Relaxed structures: Cd2ZnTe3

In Cd2ZnTe3, every Zn atom was replaced by Mg or Hg. Each began in the structure of Cd2ZnTe3, and the atoms and the lattice relaxed within its symmetry.

Cd2ZnTe3 (I-4m2), relaxed in AM05 (Quantum ESPRESSO):
{"group": "I-4m2", "cell": {"a": 4.504, "c": 19.252}, "sites": [["Cd", "4e", 0, 0, 0.1626], ["Te", "2c", 0, 0.5, 0.25], ["Te", "4f", 0, 0.5, 0.5747], ["Zn", "2b", 0, 0, 0.5]]}

Cd2ZnTe3 (I-4m2), relaxed in vdW-DF2 (SIESTA):
{"group": "I-4m2", "cell": {"a": 4.715, "c": 20.074}, "sites": [["Cd", "4e", 0, 0, 0.1629], ["Te", "2c", 0, 0.5, 0.25], ["Te", "4f", 0, 0.5, 0.5752], ["Zn", "2b", 0, 0, 0.5]]}

Cd2HgTe3 (I-4m2), relaxed in AM05 (Quantum ESPRESSO):
{"group": "I-4m2", "cell": {"a": 4.632, "c": 19.576}, "sites": [["Cd", "4e", 0, 0, 0.1668], ["Hg", "2b", 0, 0, 0.5], ["Te", "2c", 0, 0.5, 0.25], ["Te", "4f", 0, 0.5, 0.5838]]}

Cd2HgTe3 (I-4m2), relaxed in vdW-DF2 (SIESTA):
{"group": "I-4m2", "cell": {"a": 4.827, "c": 20.484}, "sites": [["Cd", "4e", 0, 0, 0.1674], ["Hg", "2b", 0, 0, 0.5], ["Te", "2c", 0, 0.5, 0.25], ["Te", "4f", 0, 0.5, 0.5842]]}
